Relaxed structures: In2PSb

In In2PSb, every In atom was replaced by Al or Ga. Each began in the structure of In2PSb, and the atoms and the lattice relaxed within its symmetry.

Al2PSb (Cm), relaxed in LDA (VASP):
{"group": "Cm", "cell": {"a": 5.819, "b": 5.08, "c": 5.842, "beta": 118.13}, "sites": [["Al", "2a", 0.0991, 0.5, 0.1673], ["Al", "2a", 0.1128, 0, 0.5556], ["P", "2a", 0.0247, 0.5, 0.5414], ["Sb", "2a", 0.0134, 0, 0.9857]]}

Ga2PSb (Cm), relaxed in LDA (VASP):
{"group": "Cm", "cell": {"a": 5.781, "b": 5.119, "c": 5.904, "beta": 119.28}, "sites": [["Ga", "2a", 0.1036, 0.5, 0.1687], ["Ga", "2a", 0.1058, 0, 0.5536], ["P", "2a", 0.0289, 0.5, 0.5464], ["Sb", "2a", 0.0116, 0, 0.9814]]}

Ga2PSb (Cm), held on the lattice of In2PSb, relaxed in LDA (VASP):
{"group": "Cm", "cell": {"a": 6.194, "b": 5.527, "c": 6.185, "beta": 119.34}, "sites": [["Ga", "2a", 0.127, 0.5, 0.1261], ["Ga", "2a", 0.3817, 0, 0.5499], ["P", "2a", 0.4753, 0.5, 0.5597], ["Sb", "2a", 0.016, 0, 0.0143]]}
